Crystal record: TaV2CN2 (Cm)

TaV2CN2 was modelled from TaNb2CN2 (Cm; itself made from NbN by substitution) by replacing Nb by V.

r2SCAN: meta-GGA DFT, gave the structure
PBEsol: plane-wave DFT, relaxed for itself

Computing times, on virtual CPUs of a shared AMD EPYC server
Method | k-points | One run
r2SCAN | 14×14×7 | 2 min on 1 CPU
PBEsol | 14×14×7 | 76 s on 1 CPU
HSE06 | 11×11×6 | 67 s on 4 CPUs
PBEsol+DMFT (w2dynamics) | 12×12×6 | not given
One run is the wall time to compute the 6-atom cell from scratch, at fixed geometry with those k-points, plus any analysis of its bands, orbitals and charges, which differs between methods. DMFT's k-points and times are for primitive cells, which can have fewer atoms, and one run covers its bands and all the iterations of its loop.

The formation energy's elemental references include diamond-cubic C. The plasma energy is the unscreened one, from the bands' slopes on the Fermi surface, which was sampled on a fine grid of its own, and not on the k-mesh. It is not the plasmon's energy, which is shifted by transitions between bands. Among metals that have been measured, Drude fits to optical data mostly come within 10% of such values for simple and noble metals. They are up to about 40% lower for transition metals and their compounds, and lower still for strongly correlated ones. The mean over directions is a root mean square. Spin-orbit coupling can matter with Ta: in tests on metals with 5d elements, it lowered the plasma energy by 5% typically and 17% at most. The resistivity is only the part that phonons cause in a perfect, ordered crystal, by the Boltzmann equation with harmonic phonons and no thermal expansion. In tests, half of 74 compounds measured 1.1 to 2 times r2SCAN's value, or 1.2 to 2.1 times PBEsol's, in part from their defects. A quarter measured more, carbides often several times as much, and a few about a third less than was computed. Spin-orbit coupling is left out, and can matter with Ta: in tests with Ta, W, Re, Ir and Pt, leaving it out put the resistivity 4 to 36% low. With a mean free path under about 3 nm a real metal's resistivity begins to saturate. That is left out, and may be why PBEsol puts titanium's and vanadium's about 25% high. Vanadium's is 60% high in r2SCAN, which makes its coupling too strong. The mean over directions is the inverse of the mean conductivity, and is near a polycrystal's value.

{"space_group": "Cm (No. 8)", "abc_angstrom": [7.362, 2.857, 5.605], "angles": [90, 103.34, 90], "sites": [["C", "2a", 0.1141, 0, 0.7868], ["N", "2a", 0.7734, 0, 0.4332], ["N", "2a", 0.447, 0, 0.1182], ["V", "2a", 0.0553, 0, 0.3771], ["V", "2a", 0.7219, 0, 0.0616], ["Ta", "2a", 0.3883, 0, 0.7231]]}

Property | Method and value
Formation energy (eV/atom) | r2SCAN gives −0.941, PBEsol gives −0.939
Volume per atom (Å³) | r2SCAN gives 9.56, PBEsol gives 9.40
Resistivity from phonons at 300 K (mean over directions), in μΩ cm | r2SCAN gives 46.5, PBEsol gives 34.7
Drude plasma energy (mean over directions), in eV | r2SCAN gives 3.38, PBEsol gives 3.33

It has no band gap in r2SCAN, and the states at the Fermi level are mainly V d. It has none in HSE06 either. Dynamical mean-field theory (PBEsol+DMFT in w2dynamics; U = 5.8 eV and J = 0.64 eV on V d; a static U of 6 eV on N p) describes the paramagnet at 600 K. Such results depend on U and J, and some true Mott insulators stay metals. The paramagnet is a Fermi liquid. It has a mass enhancement of 1.2 and no large unscreened d moment.

At 0 K, r2SCAN finds no imaginary vibration in a supercell of 300 atoms.